Cubic TaPtCu4 from first principles

The starting structure is a calculated one from the Alexandria database (agm003199720).

The geometry is from r2SCAN (our DFT code, 500 eV cutoff) under symmetry constraints. Values from PBEsol (our DFT code) follow a separate relaxation.

Computing times, on virtual CPUs of a shared AMD EPYC server
Method | k-points | One run
r2SCAN (our DFT code) | 9×9×9 | 44 s on 1 CPU
PBEsol (our DFT code) | 9×9×9 | 26 s on 1 CPU
r2SCAN+SOC (VASP) | 9×9×9 | not given
TM (VASP) | 9×9×9 | not given
HSE06 (our DFT code) | 7×7×7 | 61 s on 4 CPUs
One run is the wall time to compute the 6-atom cell from scratch, at fixed geometry with those k-points, plus any analysis of its bands, orbitals and charges, which differs between methods.

The plasma energy is the unscreened one, from the bands' slopes on the Fermi surface, which was sampled on a fine grid of its own, and not on the k-mesh. It is not the plasmon's energy, which is shifted by transitions between bands. Among metals that have been measured, Drude fits to optical data mostly come within 10% of such values for simple and noble metals. They are up to about 40% lower for transition metals and their compounds, and lower still for strongly correlated ones. Spin-orbit coupling can matter with Pt and Ta: in tests on metals with 5d elements, it lowered the plasma energy by 5% typically and 17% at most. The resistivity is only the part that phonons cause in a perfect, ordered crystal, by the Boltzmann equation with harmonic phonons and no thermal expansion. In tests, half of 74 compounds measured 1.1 to 2 times r2SCAN's value, or 1.2 to 2.1 times PBEsol's, in part from their defects. A quarter measured more, carbides often several times as much, and a few about a third less than was computed. Spin-orbit coupling is left out, and can matter with Pt or Ta: in tests with Ta, W, Re, Ir and Pt, leaving it out put the resistivity 4 to 36% low. With a mean free path under about 3 nm a real metal's resistivity begins to saturate. That is left out, and may be why PBEsol puts titanium's and vanadium's about 25% high. Vanadium's is 60% high in r2SCAN, which makes its coupling too strong.

data_TaPtCu4
_symmetry_space_group_name_H-M 'F-43m'
_symmetry_Int_Tables_number 216
_cell_length_a 6.74
_cell_length_b 6.74
_cell_length_c 6.74
_cell_angle_alpha 90
_cell_angle_beta 90
_cell_angle_gamma 90
loop_
_atom_site_label
_atom_site_fract_x
_atom_site_fract_y
_atom_site_fract_z
Cu1 0.1249 0.1249 0.6249
Ta1 0 0 0
Pt1 0.25 0.25 0.25

Method | Formation energy (eV/atom) | Volume per atom (Å³) | Resistivity from phonons at 300 K (mean over directions), in μΩ cm | Drude plasma energy (mean over directions), in eV
r2SCAN | −0.200 | 12.76 | 47.5 | 3.97
PBEsol | −0.194 | 12.61 | 45.3 | 3.93

It has no band gap in r2SCAN. It has none in HSE06 either. Local-orbital BLYP in the program SIESTA disagrees on the volume per atom, giving 13.72 Å³.

At 0 K, r2SCAN finds no imaginary vibration in a supercell of 162 atoms.